Ti2TaCrC2 (P63/mmc)

This crystal was modelled from Ti2TaAlC2 (P63/mmc; itself made from Ti3AlC2 by substitution) by replacing Al by Cr.

How was it computed?
The geometry is from PBEsol (GPAW, 550 eV cutoff) under symmetry constraints. Values from the machine-learned potential PET-OMat-S follow a separate relaxation.

Computing times, on virtual CPUs of a shared server
Method | k-points | One run
PBEsol (GPAW) | 11×11×2 | 2.5 min on 8 CPUs
PET-OMat-S | n/a | under 1 s on 1 CPU
One run is the wall time to compute the 12-atom cell from scratch, at fixed geometry with those k-points, plus any analysis of its bands, orbitals and charges, which differs between methods.

The density of states is a broadened average over interpolated bands, and can be 20% or more from the value at the Fermi level itself. The formation energy's elemental references include diamond-cubic C. The spins were started parallel, and another order may lie lower.

Where are the atoms?
data_Ti2TaCrC2
_symmetry_space_group_name_H-M 'P63/mmc'
_symmetry_Int_Tables_number 194
_cell_length_a 3.041
_cell_length_b 3.041
_cell_length_c 18.264
_cell_angle_alpha 90
_cell_angle_beta 90
_cell_angle_gamma 120
loop_
_atom_site_label
_atom_site_fract_x
_atom_site_fract_y
_atom_site_fract_z
C1 0.3333 0.6667 0.0731
Cr1 0 0 0.25
Ti1 0.6667 0.3333 0.1362
Ta1 0 0 0

What is known of its stability?
At 0 K, PET-OMat-S finds no imaginary vibration in a supercell of 48 atoms.

What does the calculation predict?
Formation energy (eV/atom): PBEsol gives −0.460, PET-OMat-S gives −0.477
Spin moment per atom (μB): PBEsol gives 0.36
Volume per atom (Å³): PBEsol gives 12.19, PET-OMat-S gives 12.45
Bulk modulus (GPa): PET-OMat-S gives 234
Density of states within 0.4 eV of E_F (states/eV per atom): PBEsol gives 0.53

It has no band gap in PBEsol, and the states at the Fermi level are mainly Cr d and Ti d.